Relaxed structures: CaSc2NbO6

In CaSc2NbO6, every Nb atom was replaced by Zr or Hf. Each began in the structure of CaSc2NbO6, and the atoms and the lattice relaxed within its symmetry.

CaSc2ZrO6 (R32), unstable to distortion according to a learned potential, relaxed in PBE (VASP):
{"group": "R32", "cell": {"a": 5.623, "c": 13.848}, "sites": [["Ca", "3b", 0, 0, 0.5], ["O", "9d", 0, 0.3551, 0], ["O", "9e", 0, 0.5998, 0.5], ["Sc", "6c", 0, 0, 0.2463], ["Zr", "3a", 0, 0, 0]]}
